Trigonal Sc2GaC from first principles

Sc2GaC was built from Ti2GaC (R3m) by replacing Ti by Sc.

r2SCAN: meta-GGA DFT (our DFT code), gave the structure
HSE06: hybrid DFT (our DFT code), relaxed for itself

Computing times, on virtual CPUs of a shared AMD EPYC server
Method | k-points | One run
r2SCAN (our DFT code) | 15×15×15 | 1.8 min on 1 CPU
rMS-RPBEl (VASP) | 15×15×15 | not given
r2SCAN+SOC (our DFT code) | 15×15×15 | 1.9 min on 2 CPUs
HSE06 (our DFT code) | 12×12×12 | 50 s on 8 CPUs
RPA@r2SCAN (VASP) | n/a | not given
One run is the wall time to compute the 4-atom cell from scratch, at fixed geometry with those k-points, plus any analysis of its bands, orbitals and charges, which differs between methods. The RPA's time for a cell covers about twenty starts of its program, on the primitive cell and several k-meshes, which count as one run.

The formation energy's elemental references include diamond-cubic C. The plasma energy is the unscreened one, from the bands' slopes on the Fermi surface, which was sampled on a fine grid of its own, and not on the k-mesh. It is not the plasmon's energy, which is shifted by transitions between bands. Among metals that have been measured, Drude fits to optical data mostly come within 10% of such values for simple and noble metals. They are up to about 40% lower for transition metals and their compounds, and lower still for strongly correlated ones. The mean over directions is a root mean square, and can be far from the value in any one direction: here the values in the basal plane and along c differ by a factor of up to 2.5. The product ρλ of resistivity and mean free path follows from the Fermi surface alone, which was sampled on a fine grid of its own, and not on the k-mesh. It assumes one mean free path λ for all electrons, and gives neither ρ nor λ by itself. The smaller it is, the less resistivity a thin film's or wire's surfaces add. As a guide to real films it is rough: among metals that have been measured, fits to resistivity against thickness match it for some, and are larger for most, at times tenfold. The mean over directions is a harmonic one, and can be far from the value in any one direction: here the values in the basal plane and along c differ by a factor of up to 2.7. HSE06 tends to make a metal's bands too wide and its moments too large, so a GGA is often nearer to measurement.

Formation energy (eV/atom): r2SCAN gives −0.649, HSE06 gives −0.637
Volume per atom (Å³): r2SCAN gives 17.13, HSE06 gives 17.24
Drude plasma energy (mean over directions), in eV: r2SCAN gives 3.57
Resistivity times mean free path, ρλ (mean over directions), in 10⁻¹⁶ Ω m²: r2SCAN gives 23.9

It has no band gap in r2SCAN, and the states at the Fermi level are mainly Sc d and Ga p. It has none in HSE06 either.

At 0 K, PBEsol in our DFT code finds an imaginary vibration in a supercell of 500 atoms, which may only come from too few k-points, though PBEsol in the program VASP finds no imaginary vibration at the zone centre. The RPA's numerical error is about 5 meV per atom in a crystal with a clear gap and 15 in one without, or at times three times that, so it doesn't resolve smaller differences. In RPA@r2SCAN (VASP), at the r2SCAN geometry, this crystal's formation energy from the elements is −0.586 eV/atom.

data_Sc2GaC
_symmetry_space_group_name_H-M 'R3m'
_symmetry_Int_Tables_number 160
_cell_length_a 3.291
_cell_length_b 3.291
_cell_length_c 21.915
_cell_angle_alpha 90
_cell_angle_beta 90
_cell_angle_gamma 120
loop_
_atom_site_label
_atom_site_fract_x
_atom_site_fract_y
_atom_site_fract_z
C1 0 0 0.611
Sc1 0 0 0.001
Sc2 0 0 0.2212
Ga1 0 0 0.4431